Computed properties of AsPS4 (I-4)

AsPS4 was derived from InPS4 (I-4) by replacing In by As.

PBE: plane-wave DFT (our DFT code), gave the structure
HSE03: hybrid DFT (VASP), at the PBE geometry
PET-OMAD-S: machine-learned potential, relaxed for itself

Computing times, on virtual CPUs of a shared Intel Xeon (Granite Rapids) server
Method | k-points | One run
PBE (our DFT code) | 6×6×6 | 42 s on 1 CPU
HSE03 (VASP) | 3×3×3 | not given
PET-OMAD-S | n/a | under 1 s on 1 CPU
One run is the wall time to compute the 6-atom cell from scratch, at fixed geometry with those k-points, plus any analysis of its bands, orbitals and charges, which differs between methods.

A machine-learned potential finds that this structure, once disturbed, distorts and gains at least 97 meV per atom. The HSE03 k-mesh misses a band edge, which was reached by a step of 0.26 eV along the PBE bands. The formation energy's elemental references include orthorhombic P and the S8 molecule. In PBE, the valence edge lies off the points of symmetry and was only roughly located, which at times puts the hole mass 10% or more off.

The crystal is tetragonal (I-4). Its primitive cell in JSON:
{"lattice_angstrom": [[-2.9851, 2.9851, 4.4449], [2.9851, -2.9851, 4.4449], [2.9851, 2.9851, -4.4449]], "species": ["P", "S", "S", "S", "S", "As"], "fractional": [[0.75, 0.25, 0.5], [0.0935, 0.5667, 0.9136], [0.6531, 0.1799, 0.0864], [0.8201, 0.9065, 0.4732], [0.4333, 0.3469, 0.5268], [0.0, 0.0, 0.0]]}

Property | Method and value
Band gap (eV) | PBE gives 0.99, HSE03 gives 1.34
Formation energy (eV/atom) | PBE gives −0.044, PET-OMAD-S gives −0.041
Volume per atom (Å³) | PBE gives 26.40, PET-OMAD-S gives 23.22
Harmonic-mean hole mass (m_e) | PBE gives 0.73

In PBE the gap is indirect; the valence edge is mainly S p; the conduction edge is mainly As p and S p. LDA in the program VASP disagrees on the band gap, giving 0.09 eV.

At 0 K, PBE finds it unstable against strain.